Relaxed structures: Y3Ni8Ag

In Y3Ni8Ag, one Y atom in 9 (next to 12 Ni and 4 Y) was replaced by Sc or Sr. All runs used one cell of 36 atoms, in which the atoms and the lattice relaxed.

Y3Ni8Ag (R3m), relaxed in r2SCAN:
{"group": "R3m", "cell": {"a": 4.959, "c": 24.448}, "sites": [["Ag", "3a", 0, 0, 0.635], ["Ni", "3a", 0, 0, 0.3188], ["Ni", "3a", 0, 0, 0.8189], ["Ni", "9b", 0.1675, 0.335, 0.4021], ["Ni", "9b", 0.1686, 0.3372, 0.9023], ["Y", "3a", 0, 0, 0.1297], ["Y", "3a", 0, 0, 0.5152], ["Y", "3a", 0, 0, 0.9999]]}

Y3Ni8Ag (R3m), relaxed in PBEsol:
{"group": "R3m", "cell": {"a": 4.925, "c": 24.269}, "sites": [["Ag", "3a", 0, 0, 0.6348], ["Ni", "3a", 0, 0, 0.3189], ["Ni", "3a", 0, 0, 0.8189], ["Ni", "9b", 0.1674, 0.3349, 0.4021], ["Ni", "9b", 0.1682, 0.3365, 0.9024], ["Y", "3a", 0, 0, 0.0003], ["Y", "3a", 0, 0, 0.1299], ["Y", "3a", 0, 0, 0.5148]]}

Sc substituting for Y (next to 12 Ni and 4 Y) in Y3Ni8Ag (R3m), 1 in 9, relaxed in r2SCAN:
36
Lattice="0 8.5673 0.0001 7.4195 4.2837 0.0001 -2.4733 -1.428 -8.1108" pbc="T T T"
Ni 0.002 0.001 -7.761
Ni 2.471 4.285 -7.759
Ni 4.946 8.565 -7.759
Ag 2.48 1.432 -7.333
Ag -0.006 5.711 -7.334
Ag 4.944 5.707 -7.334
Ni -1.213 -0.701 -5.714
Ni 0 1.399 -5.712
Ni -1.248 3.58 -5.731
Ni 1.249 3.58 -5.73
Ni 3.697 3.574 -5.732
Ni 2.476 5.696 -5.73
Ni 1.212 7.868 -5.712
Ni 3.724 7.859 -5.73
Ni 4.944 9.982 -5.732
Y 2.451 1.415 -4.398
Y -0.001 5.737 -4.398
Y 4.969 5.698 -4.398
Ni 0 2.819 -3.701
Ni 4.978 2.874 -3.702
Ni 2.441 7.158 -3.701
Sc 0 0 -3.163
Y 2.473 4.285 -3.158
Y 4.947 8.567 -3.158
Ni 1.215 2.112 -1.697
Ni 3.719 2.147 -1.672
Ni 0 4.273 -1.672
Ni 4.982 4.28 -1.697
Ni 3.701 6.43 -1.672
Ni 6.204 6.395 -1.697
Ni 1.221 6.459 -1.697
Ni 2.437 8.563 -1.697
Ni 6.198 10.742 -1.697
Y 0.003 0.002 -0.031
Y 2.473 4.279 -0.003
Y 4.942 8.569 -0.003

Sc substituting for Y (next to 12 Ni and 4 Y) in Y3Ni8Ag (R3m), 1 in 9, relaxed in PBEsol:
36
Lattice="0.0001 8.5101 0 7.3701 4.2551 -0.0001 -2.4567 -1.4184 -8.0552" pbc="T T T"
Ni 0.002 0.001 -7.709
Ni 2.455 4.256 -7.708
Ni 4.914 8.508 -7.708
Ag 2.463 1.422 -7.277
Ag -0.005 5.674 -7.278
Ag 4.911 5.669 -7.278
Ni -1.208 -0.698 -5.678
Ni 0.001 1.394 -5.676
Ni 3.675 3.549 -5.695
Ni -1.237 3.554 -5.694
Ni 1.238 3.554 -5.694
Ni 2.46 5.661 -5.694
Ni 1.207 7.814 -5.676
Ni 3.697 7.805 -5.694
Ni 4.911 9.918 -5.695
Y 2.436 1.406 -4.359
Y 0 5.698 -4.359
Y 4.935 5.661 -4.36
Ni 0 2.802 -3.677
Ni 4.943 2.854 -3.677
Ni 2.427 7.109 -3.677
Sc 0 0 -3.142
Y 2.457 4.256 -3.141
Y 4.914 8.51 -3.141
Ni 1.209 2.101 -1.682
Ni 3.694 2.133 -1.66
Ni 0 4.245 -1.661
Ni 4.946 4.252 -1.682
Ni 1.214 6.413 -1.682
Ni 3.676 6.388 -1.661
Ni 6.161 6.355 -1.682
Ni 2.424 8.507 -1.682
Ni 6.156 10.668 -1.682
Y 0.003 0.002 -0.037
Y 2.456 4.251 -0.011
Y 4.91 8.512 -0.011

Sr substituting for Y (next to 12 Ni and 4 Y) in Y3Ni8Ag (R3m), 1 in 9, relaxed in r2SCAN:
36
Lattice="-0.0002 8.6044 -0.0003 7.4513 4.302 -0.0006 -2.4832 -1.4337 -8.1771" pbc="T T T"
Ni -0.005 -0.003 -7.828
Ni 2.49 4.298 -7.819
Ni 4.967 8.612 -7.819
Ag 2.483 1.434 -7.395
Ag 0.001 5.735 -7.394
Ag 4.967 5.738 -7.395
Ni -1.247 -0.72 -5.84
Ni -0.001 1.437 -5.833
Ni -1.253 3.605 -5.78
Ni 1.255 3.602 -5.78
Ni 3.708 3.586 -5.788
Ni 2.495 5.717 -5.781
Ni 1.244 7.884 -5.833
Ni 3.747 7.89 -5.781
Ni 4.959 10.023 -5.789
Y 2.46 1.42 -4.464
Y 4.993 5.721 -4.463
Y -0.001 5.766 -4.462
Ni 4.91 2.835 -3.741
Ni -0.001 2.937 -3.738
Ni 2.543 7.135 -3.739
Sr 0.002 0.001 -3.164
Y 2.484 4.301 -3.19
Y 4.967 8.605 -3.191
Ni 3.721 2.148 -1.688
Ni 1.254 2.215 -1.657
Ni 0 4.308 -1.686
Ni 4.907 4.281 -1.657
Ni 1.29 6.411 -1.656
Ni 3.731 6.45 -1.686
Ni 6.197 6.516 -1.656
Ni 2.545 8.582 -1.657
Ni 6.161 10.713 -1.657
Y 2.483 4.308 -0.001
Y 7.446 4.299 -0.012
Y 4.972 8.601 -0.002

Sr substituting for Y (next to 12 Ni and 4 Y) in Y3Ni8Ag (R3m), 1 in 9, relaxed in PBEsol:
36
Lattice="-0.0001 8.545 -0.0003 7.4 4.2724 -0.0007 -2.4661 -1.4238 -8.1147" pbc="T T T"
Ni -0.004 -0.002 -7.771
Ni 2.472 4.27 -7.761
Ni 4.933 8.551 -7.761
Ag 2.467 1.424 -7.331
Ag 0.001 5.696 -7.331
Ag 4.933 5.698 -7.331
Ni -1.241 -0.716 -5.795
Ni -0.001 1.43 -5.788
Ni 1.238 7.829 -5.788
Ni -1.241 3.579 -5.738
Ni 1.243 3.576 -5.738
Ni 3.685 3.559 -5.747
Ni 2.479 5.68 -5.739
Ni 3.719 7.834 -5.739
Ni 4.924 9.957 -5.747
Y 2.442 1.41 -4.416
Y -0.001 5.728 -4.415
Y 4.96 5.681 -4.415
Ni 4.88 2.817 -3.713
Ni -0.001 2.912 -3.71
Ni 2.522 7.088 -3.71
Y 2.467 4.272 -3.169
Y 4.933 8.545 -3.169
Sr 0.001 0.001 -3.149
Ni 3.696 2.134 -1.673
Ni 0 4.278 -1.67
Ni 3.705 6.406 -1.67
Ni 1.244 2.194 -1.646
Ni 4.879 4.254 -1.647
Ni 1.276 6.371 -1.645
Ni 6.156 6.465 -1.645
Ni 2.522 8.525 -1.647
Ni 6.124 10.644 -1.647
Y -0.005 -0.003 -0.025
Y 2.466 4.278 -0.01
Y 4.938 8.542 -0.01
